Relaxed structures: TiCoPtAl

Superlattices of TiCoPtAl and NbCoPtAl were built with (001) interfaces. Each has n planes of Ti and then n of Nb, and n was varied. Indices refer to the conventional cell of the ordered crystal (Pmmm). On the tetragonal axes of the simpler crystal in which Al and Ti aren't told apart, (001) is of the type {100}. Each stands free: its atoms and lattice relaxed, so the two kinds of layer share one in-plane lattice. The two pure crystals are given unstrained, in the same structure.

TiCoPtAl (Pmmm), relaxed in r2SCAN (VASP):
{"group": "Pmmm", "cell": {"a": 3.516, "b": 3.863, "c": 4.03}, "sites": [["Al", "1g", 0, 0.5, 0.5], ["Co", "1f", 0.5, 0.5, 0], ["Pt", "1d", 0.5, 0, 0.5], ["Ti", "1a", 0, 0, 0]]}

TiNbCo2Pt2Al2 (Pmmm), 1 + 1 superlattice, unstable to distortion according to a learned potential, relaxed in PBEsol (VASP):
{"group": "Pmmm", "cell": {"a": 3.638, "b": 3.752, "c": 8.096}, "sites": [["Al", "2r", 0, 0.5, 0.2539], ["Co", "1f", 0.5, 0.5, 0], ["Co", "1h", 0.5, 0.5, 0.5], ["Nb", "1a", 0, 0, 0], ["Pt", "2s", 0.5, 0, 0.2538], ["Ti", "1c", 0, 0, 0.5]]}

TiNbCo2Pt2Al2 (Pmmm), 2 + 2 superlattice, unstable to distortion according to a learned potential, relaxed in r2SCAN (VASP):
{"group": "Pmmm", "cell": {"a": 3.643, "b": 3.786, "c": 16.253}, "sites": [["Al", "1e", 0, 0.5, 0], ["Al", "1g", 0, 0.5, 0.5], ["Al", "2r", 0, 0.5, 0.2544], ["Co", "2t", 0.5, 0.5, 0.1264], ["Co", "2t", 0.5, 0.5, 0.3764], ["Nb", "2q", 0, 0, 0.1271], ["Pt", "1b", 0.5, 0, 0], ["Pt", "1d", 0.5, 0, 0.5], ["Pt", "2s", 0.5, 0, 0.2536], ["Ti", "2q", 0, 0, 0.3772]]}

TiNbCo2Pt2Al2 (Pmmm), 2 + 2 superlattice, unstable to distortion according to a learned potential, relaxed in PBEsol (VASP):
{"group": "Pmmm", "cell": {"a": 3.626, "b": 3.771, "c": 16.164}, "sites": [["Al", "1e", 0, 0.5, 0], ["Al", "1g", 0, 0.5, 0.5], ["Al", "2r", 0, 0.5, 0.2542], ["Co", "2t", 0.5, 0.5, 0.1266], ["Co", "2t", 0.5, 0.5, 0.3766], ["Nb", "2q", 0, 0, 0.127], ["Pt", "1b", 0.5, 0, 0], ["Pt", "1d", 0.5, 0, 0.5], ["Pt", "2s", 0.5, 0, 0.2538], ["Ti", "2q", 0, 0, 0.3771]]}

NbCoPtAl (Pmmm), unstable to distortion according to a learned potential, relaxed in PBEsol (VASP):
{"group": "Pmmm", "cell": {"a": 3.695, "b": 3.73, "c": 4.093}, "sites": [["Al", "1d", 0.5, 0, 0.5], ["Co", "1f", 0.5, 0.5, 0], ["Nb", "1a", 0, 0, 0], ["Pt", "1g", 0, 0.5, 0.5]]}
